Computed properties of Re3MoO12 (P4/mmm)

This crystal was modelled from W3MoO12 (P4mm; itself made from WO3 by substitution) by replacing W by Re.

Method
The geometry is from PBEsol (GPAW, 800 eV cutoff) under symmetry constraints. Values from the machine-learned potential MACE-MPA-0 and PBE (VASP) follow a separate relaxation.

Computing times, on virtual CPUs of a shared server
Method | k-points | One run
PBEsol (GPAW) | 6×6×4 | 3.2 min on 8 CPUs
PBE (VASP) | 6×6×4 | not given
r2SCAN (VASP) | 6×6×4 | not given
MACE-MPA-0 | n/a | 1.1 s on 1 CPU
One run is the wall time to compute the 16-atom cell from scratch, at fixed geometry with those k-points, plus any analysis of its bands, orbitals and charges, which differs between methods.

The density of states is a broadened average over interpolated bands, and can be 20% or more from the value at the Fermi level itself.

Structure
The crystal is tetragonal, P4/mmm (No. 123), with a = 5.307 Å, c = 7.504 Å. Its sites are O 2h (1/2, 1/2, 0.247), 2g (0, 0, 0.249), 4j (0.250, 0.250, 0), 4k (0.248, 0.248, 1/2); Mo 1d (1/2, 1/2, 1/2); Re 1a (0, 0, 0), 1c (1/2, 1/2, 0), 1b (0, 0, 1/2).

Properties
Property | PBEsol | MACE-MPA-0 | PBE
Formation energy (eV/atom) | −1.785 | n/a | −1.687
Volume per atom (Å³) | 13.21 | 13.79 | 13.68
Bulk modulus (GPa) | n/a | 211 | n/a
Density of states within 0.4 eV of E_F (states/eV per atom) | 0.18 | n/a | 0.20

It has no band gap in PBEsol, and the states at the Fermi level are mainly Re d and O p.

Stability
At 0 K, MACE-MPA-0 finds it unstable, with imaginary vibration at the zone centre (down to 49i cm⁻¹).